Zn3CdAs8 (P-3m1)

Zn3CdAs8 was derived from HgAs2 (P-3m1) by replacing Hg by Cd, then replacing 75% of the Cd by Zn in an ordered pattern.

We optimised the atoms and lattice with plane-wave r2SCAN in our DFT code, keeping the symmetry. For comparison we relaxed it with the hybrid HSE06 (our DFT code), PBEsol (our DFT code) and the machine-learned potential MACE-MPA-0.

Computing times, on virtual CPUs of a shared AMD EPYC server
Method | k-points | One run
r2SCAN (our DFT code) | 6×5×5 | 54 s on 1 CPU
PBEsol (our DFT code) | 6×5×5 | 32 s on 1 CPU
r2SCAN+rVV10 (VASP) | 6×5×5 | not given
HSE06 (our DFT code) | 6×5×5 | 44 s on 8 CPUs
MACE-MPA-0 | n/a | under 1 s on 1 CPU
One run is the wall time to compute the 12-atom cell from scratch, at fixed geometry with those k-points, plus any analysis of its bands, orbitals and charges, which differs between methods.

HSE06 tends to make a metal's bands too wide and its moments too large, so a GGA is often nearer to measurement. The density of states is a broadened average over interpolated bands, and can be 20% or more from the value at the Fermi level itself.

The crystal is trigonal, P-3m1 (No. 164), with a = 7.413 Å, c = 4.961 Å. Its sites are As 2d (2/3, 1/3, 0.327), 6i (0.1722, 0.3444, 0.355); Zn 3e (0, 1/2, 0); Cd 1a (0, 0, 0).

Property | Method and value
Formation energy (eV/atom) | r2SCAN gives 0.114, HSE06 gives 0.123, PBEsol gives 0.101, MACE-MPA-0 gives 0.106
Volume per atom (Å³) | r2SCAN gives 19.67, HSE06 gives 20.07, PBEsol gives 19.13, MACE-MPA-0 gives 20.58
Bulk modulus (GPa) | PBEsol gives 68
Density of states within 0.4 eV of E_F (states/eV per atom) | r2SCAN gives 0.39, HSE06 gives 0.34, PBEsol gives 0.39

It has no band gap in r2SCAN. It has none in HSE06 either.

At 0 K, r2SCAN finds no imaginary vibration at the zone centre, though MACE-MPA-0 finds a vibration that is very soft or unstable. In r2SCAN it is unstable against its elements.